Relaxed structures: Cd2Zn3S3Se2

In Cd2Zn3S3Se2, every Zn atom was replaced by Mg or Hg. Each began in the structure of Cd2Zn3S3Se2, and the atoms and the lattice relaxed within its symmetry.

Cd2Zn3S3Se2 (R3m), relaxed in LDA (CP2K):
{"group": "R3m", "cell": {"a": 3.958, "c": 48.899}, "sites": [["Cd", "3a", 0, 0, 0.2659], ["Cd", "3a", 0, 0, 0.7354], ["S", "3a", 0, 0, 0.0885], ["S", "3a", 0, 0, 0.4822], ["S", "3a", 0, 0, 0.9524], ["Se", "3a", 0, 0, 0.2128], ["Se", "3a", 0, 0, 0.6823], ["Zn", "3a", 0, 0, 0.1354], ["Zn", "3a", 0, 0, 0.5293], ["Zn", "3a", 0, 0, 0.9991]]}

Cd2Mg3S3Se2 (R3m), relaxed in r2SCAN (VASP):
{"group": "R3m", "cell": {"a": 4.153, "c": 50.387}, "sites": [["Cd", "3a", 0, 0, 0.2643], ["Cd", "3a", 0, 0, 0.733], ["Mg", "3a", 0, 0, 0.0006], ["Mg", "3a", 0, 0, 0.4697], ["Mg", "3a", 0, 0, 0.8653], ["S", "3a", 0, 0, 0.0491], ["S", "3a", 0, 0, 0.5181], ["S", "3a", 0, 0, 0.9138], ["Se", "3a", 0, 0, 0.317], ["Se", "3a", 0, 0, 0.7857]]}

Cd2Mg3S3Se2 (R3m), relaxed in PBEsol (VASP):
{"group": "R3m", "cell": {"a": 4.139, "c": 50.12}, "sites": [["Cd", "3a", 0, 0, 0.2672], ["Cd", "3a", 0, 0, 0.7358], ["Mg", "3a", 0, 0, 0.1346], ["Mg", "3a", 0, 0, 0.5304], ["Mg", "3a", 0, 0, 0.9993], ["S", "3a", 0, 0, 0.0859], ["S", "3a", 0, 0, 0.4817], ["S", "3a", 0, 0, 0.9505], ["Se", "3a", 0, 0, 0.2146], ["Se", "3a", 0, 0, 0.6833]]}

Cd2Mg3S3Se2 (R3m), relaxed in LDA (CP2K):
{"group": "R3m", "cell": {"a": 4.121, "c": 50.012}, "sites": [["Cd", "3a", 0, 0, 0.2643], ["Cd", "3a", 0, 0, 0.7327], ["Mg", "3a", 0, 0, 0.0007], ["Mg", "3a", 0, 0, 0.4693], ["Mg", "3a", 0, 0, 0.8657], ["S", "3a", 0, 0, 0.0496], ["S", "3a", 0, 0, 0.5181], ["S", "3a", 0, 0, 0.9146], ["Se", "3a", 0, 0, 0.3167], ["Se", "3a", 0, 0, 0.785]]}

Cd2Hg3S3Se2 (R3m), relaxed in r2SCAN (VASP):
{"group": "R3m", "cell": {"a": 4.253, "c": 52.176}, "sites": [["Cd", "3a", 0, 0, 0.2644], ["Cd", "3a", 0, 0, 0.7319], ["Hg", "3a", 0, 0, 0.0014], ["Hg", "3a", 0, 0, 0.4688], ["Hg", "3a", 0, 0, 0.8669], ["S", "3a", 0, 0, 0.0506], ["S", "3a", 0, 0, 0.5179], ["S", "3a", 0, 0, 0.9164], ["Se", "3a", 0, 0, 0.3155], ["Se", "3a", 0, 0, 0.783]]}

Cd2Hg3S3Se2 (R3m), relaxed in PBEsol (VASP):
{"group": "R3m", "cell": {"a": 4.218, "c": 51.773}, "sites": [["Cd", "3a", 0, 0, 0.2681], ["Cd", "3a", 0, 0, 0.7356], ["Hg", "3a", 0, 0, 0.1331], ["Hg", "3a", 0, 0, 0.5311], ["Hg", "3a", 0, 0, 0.9985], ["S", "3a", 0, 0, 0.0837], ["S", "3a", 0, 0, 0.4821], ["S", "3a", 0, 0, 0.9495], ["Se", "3a", 0, 0, 0.217], ["Se", "3a", 0, 0, 0.6845]]}

Cd2Hg3S3Se2 (R3m), relaxed in LDA (CP2K):
{"group": "R3m", "cell": {"a": 4.183, "c": 51.309}, "sites": [["Cd", "3a", 0, 0, 0.2644], ["Cd", "3a", 0, 0, 0.732], ["Hg", "3a", 0, 0, 0.0014], ["Hg", "3a", 0, 0, 0.4689], ["Hg", "3a", 0, 0, 0.8668], ["S", "3a", 0, 0, 0.0504], ["S", "3a", 0, 0, 0.5179], ["S", "3a", 0, 0, 0.9162], ["Se", "3a", 0, 0, 0.3156], ["Se", "3a", 0, 0, 0.783]]}
